Relaxed structures: TiSnS3Te

One point defect at a time was put into TiSnS3Te: Ti vacancy; Te interstitial. The perfect cell has 24 atoms. Its lattice was held, and the atoms relaxed.

A neutral Ti vacancy in TiSnS3Te (P3m1), 24-atom cell, relaxed in PBE+D3(BJ) (GPAW):
{"group": "P3m1", "cell": {"a": 7.206, "c": 11.93}, "sites": [["S", "1a", 0, 0, 0.761], ["S", "1b", "1/3", "2/3", 0.014], ["S", "1c", "2/3", "1/3", 0.24], ["S", "3d", 0.0008, 0.5004, 0.7619], ["S", "3d", 0.1641, 0.3282, 0.2497], ["S", "3d", 0.3333, 0.1666, 0.0129], ["Sn", "1c", "2/3", "1/3", 0.8877], ["Sn", "3d", 0.1669, 0.3337, 0.8883], ["Te", "1b", "1/3", "2/3", 0.5004], ["Te", "3d", 0.3878, 0.1939, 0.5053], ["Ti", "3d", 0.0112, 0.5056, 0.3322]]}

A neutral Te interstitial in TiSnS3Te (P3m1), 24-atom cell, relaxed in PBE+D3(BJ) (GPAW):
{"group": "P3m1", "cell": {"a": 7.206, "c": 11.93}, "sites": [["S", "1a", 0, 0, 0.2443], ["S", "1b", "1/3", "2/3", 0.7433], ["S", "1c", "2/3", "1/3", 0.9947], ["S", "3d", 0.1568, 0.3136, 0.9892], ["S", "3d", 0.348, 0.174, 0.7325], ["S", "3d", 0.5113, 0.0225, 0.2491], ["Sn", "1a", 0, 0, 0.8395], ["Sn", "3d", 0.502, 0.0041, 0.8655], ["Te", "1b", "1/3", "2/3", 0.1212], ["Te", "1c", "2/3", "1/3", 0.5024], ["Te", "3d", 0.1675, 0.335, 0.5069], ["Ti", "1b", "1/3", "2/3", 0.3532], ["Ti", "3d", 0.3246, 0.1623, 0.3523]]}
